Crystal record: GeBi2S4 (R-3m)

GeBi2S4 was derived from GeBi2Se4 (R-3m; itself made from GeSb2Te4 by substitution) by replacing Se by S.

We optimised the atoms and lattice with plane-wave rev-vdW-DF2 in VASP, keeping the symmetry.

Computing times, on virtual CPUs of a shared AMD EPYC server
Method | k-points | One run
rev-vdW-DF2 (VASP) | 11×11×11 | 2.1 min on 8 CPUs
One run is the wall time to compute the 7-atom cell from scratch, at fixed geometry with those k-points, plus any analysis of its bands, orbitals and charges, which differs between methods.

The formation energy's elemental references include the S8 molecule. The density of states is a broadened average over interpolated bands, and can be 20% or more from the value at the Fermi level itself. A review of the runs doubts the formation energy, as the reference from which the result counts may be unsound.

Trigonal, R-3m (No. 166, hexagonal axes), with a = 3.581 Å, c = 44.145 Å
Ge 3a (0, 0, 0)
S 6c (0, 0, 0.4235), 6c (0, 0, 0.3023)
Bi 6c (0, 0, 0.1298)

At 0 K, local-orbital LDA in the program CP2K finds no imaginary vibration at the zone centre.

Property | rev-vdW-DF2
Formation energy (eV/atom) | −0.138
Volume per atom (Å³) | 23.34
Density of states at E_F (states/eV per atom) | 0.45

It has no band gap in rev-vdW-DF2, and the states at the Fermi level are mainly S p and Bi p. Local-orbital LDA in the program CP2K disagrees on the volume per atom, giving 21.30 Å³. r2SCAN+rVV10 in the program VASP has no result, as it relaxes the parent to another structure.